Relaxed structures: BaInO3

In BaInO3, a fraction x of the Ba atoms was replaced by Sr. Every composition used one cell of 10 atoms with 2 of these sites, and the atoms and the lattice relaxed.

BaInO3 (Pm-3m), relaxed in PBEsol (VASP):
{"group": "Pm-3m", "cell": {"a": 4.205}, "sites": [["Ba", "1a", 0, 0, 0], ["In", "1b", 0.5, 0.5, 0.5], ["O", "3c", 0, 0.5, 0.5]]}

BaInO3 (Pm-3m), relaxed in SOGGA (VASP):
{"group": "Pm-3m", "cell": {"a": 4.194}, "sites": [["Ba", "1a", 0, 0, 0], ["In", "1b", 0.5, 0.5, 0.5], ["O", "3c", 0, 0.5, 0.5]]}

BaSrIn2O6 (Fm-3m), unstable to distortion according to a learned potential, relaxed in PBEsol (VASP):
{"group": "Fm-3m", "cell": {"a": 8.35}, "sites": [["Ba", "4b", 0, 0, 0.5], ["In", "8c", 0.25, 0.25, 0.25], ["O", "24d", 0, 0.25, 0.25], ["Sr", "4a", 0, 0, 0]]}

BaSrIn2O6 (Fm-3m), unstable to distortion according to a learned potential, relaxed in LDA (our DFT code):
{"group": "Fm-3m", "cell": {"a": 8.239}, "sites": [["Ba", "4b", 0, 0, 0.5], ["In", "8c", 0.25, 0.25, 0.25], ["O", "24d", 0, 0.25, 0.25], ["Sr", "4a", 0, 0, 0]]}

BaSrIn2O6 (Fm-3m), unstable to distortion according to a learned potential, relaxed in SOGGA (VASP):
{"group": "Fm-3m", "cell": {"a": 8.331}, "sites": [["Ba", "4b", 0, 0, 0.5], ["In", "8c", 0.25, 0.25, 0.25], ["O", "24d", 0, 0.25, 0.25], ["Sr", "4a", 0, 0, 0]]}

BaSrIn2O6 (Fm-3m), unstable to distortion according to a learned potential, relaxed in TPSS (VASP):
{"group": "Fm-3m", "cell": {"a": 8.429}, "sites": [["Ba", "4a", 0, 0, 0], ["In", "8c", 0.25, 0.25, 0.25], ["O", "24d", 0, 0.25, 0.25], ["Sr", "4b", 0, 0, 0.5]]}

BaSrIn2O6 (Fm-3m), unstable to distortion according to a learned potential, relaxed in HSE06 (our DFT code):
{"group": "Fm-3m", "cell": {"a": 8.326}, "sites": [["Ba", "4b", 0, 0, 0.5], ["In", "8c", 0.25, 0.25, 0.25], ["O", "24d", 0, 0.25, 0.25], ["Sr", "4a", 0, 0, 0]]}

SrInO3 (Pm-3m), relaxed in r2SCAN (our DFT code):
{"group": "Pm-3m", "cell": {"a": 4.143}, "sites": [["In", "1a", 0, 0, 0], ["O", "3d", 0, 0, 0.5], ["Sr", "1b", 0.5, 0.5, 0.5]]}

SrInO3 (Pm-3m), relaxed in PBEsol (VASP):
{"group": "Pm-3m", "cell": {"a": 4.143}, "sites": [["In", "1b", 0.5, 0.5, 0.5], ["O", "3c", 0, 0.5, 0.5], ["Sr", "1a", 0, 0, 0]]}

SrInO3 (Pm-3m), relaxed in LDA (our DFT code):
{"group": "Pm-3m", "cell": {"a": 4.084}, "sites": [["In", "1b", 0.5, 0.5, 0.5], ["O", "3c", 0, 0.5, 0.5], ["Sr", "1a", 0, 0, 0]]}

SrInO3 (Pm-3m), relaxed in SOGGA (VASP):
{"group": "Pm-3m", "cell": {"a": 4.135}, "sites": [["In", "1b", 0.5, 0.5, 0.5], ["O", "3c", 0, 0.5, 0.5], ["Sr", "1a", 0, 0, 0]]}

SrInO3 (Pm-3m), relaxed in TPSS (VASP):
{"group": "Pm-3m", "cell": {"a": 4.182}, "sites": [["In", "1b", 0.5, 0.5, 0.5], ["O", "3c", 0, 0.5, 0.5], ["Sr", "1a", 0, 0, 0]]}

SrInO3 (Pm-3m), relaxed in HSE06 (our DFT code):
{"group": "Pm-3m", "cell": {"a": 4.126}, "sites": [["In", "1b", 0.5, 0.5, 0.5], ["O", "3c", 0, 0.5, 0.5], ["Sr", "1a", 0, 0, 0]]}
